Trigonal InAl5PSb5 from first principles

InAl5PSb5 was built from InGa5PSb5 (P3m1; itself made from GaSb by substitution) by replacing Ga by Al.

Structure relaxed by r2SCAN in the program VASP. Also run on that structure: the hybrid HSE06 (VASP). Relaxed separately: PBEsol (VASP).

Computing times, on virtual CPUs of a shared AMD EPYC server
Method | k-points | One run
r2SCAN (VASP) | 7×7×1 | 3 min on 2 CPUs
PBEsol (VASP) | 7×7×1 | 2.4 min on 1 CPU
SCAN (VASP) | 7×7×1 | 30 min on 1 CPU
HSE06 (VASP) | 4×4×1 | 4.4 min on 8 CPUs
PBEsol0 (VASP) | 4×4×1 | 2.8 min on 16 CPUs
One run is the wall time to compute the 12-atom cell from scratch, at fixed geometry with those k-points, plus any analysis of its bands, orbitals and charges, which differs between methods. Semilocal runs correct the energies, forces and stresses of PBEsol0 (VASP) for a coarse k-mesh, and a single run's time leaves them out.

Spin-orbit coupling is left out of the properties listed below, though the crystal holds Sb. The formation energy's elemental references include orthorhombic P. The hardness isn't simulated, but is estimated as 0.151 times the shear modulus, by Teter's empirical rule. In tests on known covalent crystals, that was typically within 20% of the measured hardness, and at times 50% off. It leaves out the hardening of real samples by alloying, dopants and other defects.

The crystal is trigonal (P3m1). Its primitive cell in extended XYZ format, in Å:
12
Lattice="4.3318 0 0 -2.1659 3.7515 0 0 0 21.2776" pbc="T T T"
P 0 0 8.014
Al 0 2.501 3.808
Al 2.166 1.25 7.386
Al 0 0 10.388
Al 0 2.501 13.982
Al 2.166 1.25 17.57
In 0 0 0.013
Sb 0 2.501 1.15
Sb 2.166 1.25 4.714
Sb 0 2.501 11.313
Sb 2.166 1.25 14.896
Sb 0 0 18.475

Property | r2SCAN | HSE06 | PBEsol
Band gap (eV) | 0.15 | 0.40 | 0.00
Formation energy (eV/atom) | −0.268 | n/a | −0.122
Volume per atom (Å³) | 28.82 | n/a | 28.58
Bulk modulus (GPa) | 57 | n/a | 54
Vickers hardness estimate (GPa) | 4.7 | n/a | 4.1

The r2SCAN gap is so narrow that the bands may be crossed or inverted. The hybrid PBEsol0 in the program VASP disagrees on the band gap, giving 1.11 eV. VdW-DF2 in the program VASP disagrees on the volume per atom, giving 31.51 Å³.

At 0 K, PBEsol finds no imaginary vibration at the zone centre.